Tetragonal WHfS4 from first principles

This crystal was built from WSnS4 (I-4; itself made from SnS2 by substitution) by replacing Sn by Hf.

Method
PBE: plane-wave DFT (VASP), gave the structure
MACE-MPA-0: machine-learned potential, relaxed for itself
r2SCAN+rVV10: meta-GGA DFT (VASP), at the PBE geometry

Computing times, on virtual CPUs of a shared server
Method | k-points | One run
PBE (VASP) | 9×9×9 | 2.5 min on 2 CPUs
r2SCAN+rVV10 (VASP) | 9×9×9 | 6.3 min on 8 CPUs
MACE-MPA-0 | n/a | under 1 s on 1 CPU
One run is the wall time to compute the 6-atom cell from scratch, at fixed geometry with those k-points, plus any analysis of its bands, orbitals and charges, which differs between methods.

The density of states is a broadened average over interpolated bands, and can be 20% or more from the value at the Fermi level itself. The formation energy's elemental references include the S8 molecule.

Structure
The crystal is tetragonal (I-4). Its primitive cell in POSCAR format:
WHfS4
1.0
-2.7684 2.7684 5.1832
2.7684 -2.7684 5.1832
2.7684 2.7684 -5.1832
S Hf W
4 1 1
Direct
0.8948 0.8742 0.5219
0.1258 0.6477 0.0206
0.3523 0.3729 0.4781
0.6271 0.1052 0.9794
0.75 0.25 0.5
0 0 0

Stability
At 0 K, MACE-MPA-0 finds no imaginary vibration in a supercell of 48 atoms.

Properties
Formation energy (eV/atom): PBE gives −0.557, MACE-MPA-0 gives −0.683
Volume per atom (Å³): PBE gives 26.48, MACE-MPA-0 gives 26.01
Bulk modulus (GPa): MACE-MPA-0 gives 20
Density of states at E_F (states/eV per atom): PBE gives 1.03, r2SCAN+rVV10 gives 0.93

It has no band gap in PBE, and the states at the Fermi level are mainly W d and Hf d. Local-orbital PBEsol in the program SIESTA disagrees on the volume per atom, giving 22.26 Å³.